Relaxed structures: FeRhPdZn

One point defect at a time was put into FeRhPdZn: Zn vacancy; Rh vacancy; Zn-on-Pd antisite. The perfect cell has 32 atoms. Its lattice was held, and the atoms relaxed.

A neutral Zn vacancy in FeRhPdZn (F-43m), 32-atom cell, spin-polarized, relaxed in r2SCAN:
{"group": "F-43m", "cell": {"a": 12.021}, "sites": [["Fe", "4a", 0, 0, 0], ["Fe", "4b", 0, 0, 0.5], ["Fe", "24g", 0.0014, 0.25, 0.75], ["Pd", "16e", 0.1251, 0.1251, 0.3749], ["Pd", "16e", 0.128, 0.128, 0.872], ["Rh", "16e", 0.1248, 0.1248, 0.1248], ["Rh", "16e", 0.1272, 0.1272, 0.6272], ["Zn", "4c", 0.25, 0.25, 0.25], ["Zn", "24f", 0, 0, 0.2498]]}

A neutral Zn vacancy in FeRhPdZn (F-43m), 32-atom cell, spin-polarized, relaxed in PBEsol:
{"group": "F-43m", "cell": {"a": 11.941}, "sites": [["Fe", "4a", 0, 0, 0], ["Fe", "4b", 0, 0, 0.5], ["Fe", "24g", 0.0008, 0.25, 0.75], ["Pd", "16e", 0.1249, 0.1249, 0.3751], ["Pd", "16e", 0.1287, 0.1287, 0.8713], ["Rh", "16e", 0.1246, 0.1246, 0.1246], ["Rh", "16e", 0.128, 0.128, 0.628], ["Zn", "4c", 0.25, 0.25, 0.25], ["Zn", "24f", 0, 0, 0.2499]]}

A neutral Rh vacancy in FeRhPdZn (F-43m), 32-atom cell, spin-polarized, relaxed in r2SCAN:
{"group": "F-43m", "cell": {"a": 12.021}, "sites": [["Fe", "16e", 0.125, 0.125, 0.125], ["Fe", "16e", 0.1264, 0.1264, 0.6264], ["Pd", "4a", 0, 0, 0], ["Pd", "4b", 0, 0, 0.5], ["Pd", "24g", 0.0006, 0.25, 0.25], ["Rh", "4c", 0.25, 0.25, 0.25], ["Rh", "24f", 0, 0, 0.2488], ["Zn", "16e", 0.1248, 0.1248, 0.3752], ["Zn", "16e", 0.1288, 0.1288, 0.8712]]}

A neutral Rh vacancy in FeRhPdZn (F-43m), 32-atom cell, spin-polarized, relaxed in PBEsol:
{"group": "F-43m", "cell": {"a": 11.941}, "sites": [["Fe", "16e", 0.1247, 0.1247, 0.1247], ["Fe", "16e", 0.126, 0.126, 0.626], ["Pd", "4a", 0, 0, 0], ["Pd", "4b", 0, 0, 0.5], ["Pd", "24g", 0.0012, 0.25, 0.25], ["Rh", "4c", 0.25, 0.25, 0.25], ["Rh", "24f", 0, 0, 0.2484], ["Zn", "16e", 0.1246, 0.1246, 0.3754], ["Zn", "16e", 0.1302, 0.1302, 0.8698]]}

A neutral Zn-on-Pd antisite in FeRhPdZn (F-43m), 32-atom cell, spin-polarized, relaxed in r2SCAN:
{"group": "F-43m", "cell": {"a": 12.021}, "sites": [["Fe", "16e", 0.125, 0.125, 0.125], ["Fe", "16e", 0.125, 0.125, 0.625], ["Pd", "4b", 0, 0, 0.5], ["Pd", "24g", 0, 0.25, 0.75], ["Rh", "4c", 0.25, 0.25, 0.25], ["Rh", "4d", 0.25, 0.25, 0.75], ["Rh", "24f", 0, 0, 0.2479], ["Zn", "4a", 0, 0, 0], ["Zn", "16e", 0.125, 0.125, 0.375], ["Zn", "16e", 0.1254, 0.1254, 0.8746]]}

A neutral Zn-on-Pd antisite in FeRhPdZn (F-43m), 32-atom cell, spin-polarized, relaxed in PBEsol:
{"group": "F-43m", "cell": {"a": 11.941}, "sites": [["Fe", "16e", 0.1248, 0.1248, 0.1248], ["Fe", "16e", 0.1249, 0.1249, 0.6249], ["Pd", "4b", 0, 0, 0.5], ["Pd", "24g", 0.0001, 0.25, 0.75], ["Rh", "4c", 0.25, 0.25, 0.25], ["Rh", "4d", 0.25, 0.25, 0.75], ["Rh", "24f", 0, 0, 0.2479], ["Zn", "4a", 0, 0, 0], ["Zn", "16e", 0.1251, 0.1251, 0.3749], ["Zn", "16e", 0.1253, 0.1253, 0.8747]]}
